Relaxed structures: SrAuZn2Sn

The amount of Ge in SrAuZn2Sn was varied, by putting it in place of one Sn atom in cells of 45 and 25 atoms. In each cell the atoms and the lattice relaxed.

SrAuZn2Sn (I4mm), relaxed in HSEsol:
{"group": "I4mm", "cell": {"a": 4.447, "c": 11.238}, "sites": [["Au", "2a", 0, 0, 0.3813], ["Sn", "2a", 0, 0, 0.6223], ["Sr", "2a", 0, 0, 0.0014], ["Zn", "4b", 0, 0.5, 0.2589]]}

SrAuZn2Sn (I4mm), relaxed in HSE06:
{"group": "I4mm", "cell": {"a": 4.503, "c": 11.395}, "sites": [["Au", "2a", 0, 0, 0.3816], ["Sn", "2a", 0, 0, 0.6222], ["Sr", "2a", 0, 0, 0.0013], ["Zn", "4b", 0, 0.5, 0.2589]]}

Ge substituting for Sn in SrAuZn2Sn (I4mm), 11.1% Ge, relaxed in r2SCAN:
{"group": "I4mm", "cell": {"a": 13.403, "c": 11.227}, "sites": [["Au", "2a", 0, 0, 0.0479], ["Au", "8c", 0.1655, 0.1655, 0.5414], ["Au", "8d", 0, 0.3322, 0.0528], ["Ge", "2a", 0, 0, 0.2774], ["Sn", "8c", 0.1661, 0.1661, 0.7859], ["Sn", "8d", 0, 0.3311, 0.2978], ["Sr", "2a", 0, 0, 0.6699], ["Sr", "8c", 0.1646, 0.1646, 0.171], ["Sr", "8d", 0, 0.3328, 0.6643], ["Zn", "4b", 0, 0.5, 0.4315], ["Zn", "8d", 0, 0.1521, 0.4174], ["Zn", "8d", 0, 0.1674, 0.926], ["Zn", "16e", 0.1639, 0.3288, 0.9276]]}

Ge substituting for Sn in SrAuZn2Sn (I4mm), 11.1% Ge, relaxed in PBEsol:
{"group": "I4mm", "cell": {"a": 13.311, "c": 11.105}, "sites": [["Au", "2a", 0, 0, 0.0467], ["Au", "8c", 0.1657, 0.1657, 0.5406], ["Au", "8d", 0, 0.3324, 0.0537], ["Ge", "2a", 0, 0, 0.2753], ["Sn", "8c", 0.1659, 0.1659, 0.7844], ["Sn", "8d", 0, 0.3308, 0.2979], ["Sr", "2a", 0, 0, 0.6703], ["Sr", "8c", 0.1646, 0.1646, 0.1715], ["Sr", "8d", 0, 0.3328, 0.6645], ["Zn", "4b", 0, 0.5, 0.4321], ["Zn", "8d", 0, 0.1516, 0.4174], ["Zn", "8d", 0, 0.168, 0.9262], ["Zn", "16e", 0.1635, 0.3283, 0.9279]]}

Ge substituting for Sn in SrAuZn2Sn (I4mm), 11.1% Ge, relaxed in HSEsol:
{"group": "I4mm", "cell": {"a": 13.3, "c": 11.187}, "sites": [["Au", "2a", 0, 0, 0.05], ["Au", "8c", 0.1657, 0.1657, 0.5426], ["Au", "8d", 0, 0.3322, 0.0539], ["Ge", "2a", 0, 0, 0.2768], ["Sn", "8c", 0.1661, 0.1661, 0.7845], ["Sn", "8d", 0, 0.331, 0.2964], ["Sr", "2a", 0, 0, 0.6712], ["Sr", "8c", 0.1647, 0.1647, 0.1725], ["Sr", "8d", 0, 0.3328, 0.6658], ["Zn", "4b", 0, 0.5, 0.4304], ["Zn", "8d", 0, 0.1528, 0.4172], ["Zn", "8d", 0, 0.1669, 0.9255], ["Zn", "16e", 0.1638, 0.3288, 0.9267]]}

Ge substituting for Sn in SrAuZn2Sn (I4mm), 11.1% Ge, relaxed in HSE06:
{"group": "I4mm", "cell": {"a": 13.469, "c": 11.345}, "sites": [["Au", "2a", 0, 0, 0.0513], ["Au", "8c", 0.1655, 0.1655, 0.5433], ["Au", "8d", 0, 0.3317, 0.0539], ["Ge", "2a", 0, 0, 0.2779], ["Sn", "8c", 0.1662, 0.1662, 0.7845], ["Sn", "8d", 0, 0.3319, 0.2959], ["Sr", "2a", 0, 0, 0.6706], ["Sr", "8c", 0.1646, 0.1646, 0.1724], ["Sr", "8d", 0, 0.3328, 0.6658], ["Zn", "4b", 0, 0.5, 0.4312], ["Zn", "8d", 0, 0.1536, 0.4166], ["Zn", "8d", 0, 0.1665, 0.9251], ["Zn", "16e", 0.164, 0.329, 0.9265]]}

Ge substituting for Sn in SrAuZn2Sn (I4mm), 20% Ge, relaxed in r2SCAN:
{"group": "I4", "cell": {"a": 9.956, "c": 11.207}, "sites": [["Au", "2a", 0, 0, 0.4136], ["Au", "8c", 0.0994, 0.2964, 0.9198], ["Ge", "2a", 0, 0, 0.1854], ["Sn", "8c", 0.1057, 0.3023, 0.6738], ["Sr", "2a", 0, 0, 0.7936], ["Sr", "8c", 0.1005, 0.2983, 0.2995], ["Zn", "4b", 0, 0.5, 0.038], ["Zn", "8c", 0.0915, 0.816, 0.0474], ["Zn", "8c", 0.0961, 0.7996, 0.5388]]}

Ge substituting for Sn in SrAuZn2Sn (I4mm), 20% Ge, relaxed in PBEsol:
{"group": "I4", "cell": {"a": 9.881, "c": 11.098}, "sites": [["Au", "2a", 0, 0, 0.4143], ["Au", "8c", 0.0993, 0.2961, 0.9195], ["Ge", "2a", 0, 0, 0.1868], ["Sn", "8c", 0.1056, 0.3025, 0.6747], ["Sr", "2a", 0, 0, 0.7928], ["Sr", "8c", 0.1005, 0.2983, 0.2991], ["Zn", "4b", 0, 0.5, 0.0373], ["Zn", "8c", 0.0916, 0.816, 0.0473], ["Zn", "8c", 0.0965, 0.7991, 0.5387]]}

Ge substituting for Sn in SrAuZn2Sn (I4mm), 20% Ge, relaxed in HSEsol:
{"group": "I4", "cell": {"a": 9.878, "c": 11.178}, "sites": [["Au", "2a", 0, 0, 0.4123], ["Au", "8c", 0.0994, 0.2961, 0.9184], ["Ge", "2a", 0, 0, 0.1862], ["Sn", "8c", 0.1048, 0.3024, 0.6754], ["Sr", "2a", 0, 0, 0.7926], ["Sr", "8c", 0.1004, 0.298, 0.2979], ["Zn", "4b", 0, 0.5, 0.0384], ["Zn", "8c", 0.0921, 0.8148, 0.0483], ["Zn", "8c", 0.0967, 0.7998, 0.5396]]}

Ge substituting for Sn in SrAuZn2Sn (I4mm), 20% Ge, relaxed in HSE06:
{"group": "I4", "cell": {"a": 10.001, "c": 11.332}, "sites": [["Au", "2a", 0, 0, 0.4113], ["Au", "8c", 0.0994, 0.2964, 0.9182], ["Ge", "2a", 0, 0, 0.1854], ["Sn", "8c", 0.1048, 0.3021, 0.6756], ["Sr", "2a", 0, 0, 0.7933], ["Sr", "8c", 0.1002, 0.2979, 0.2978], ["Zn", "4b", 0, 0.5, 0.039], ["Zn", "8c", 0.0923, 0.8144, 0.0483], ["Zn", "8c", 0.0965, 0.8001, 0.5395]]}
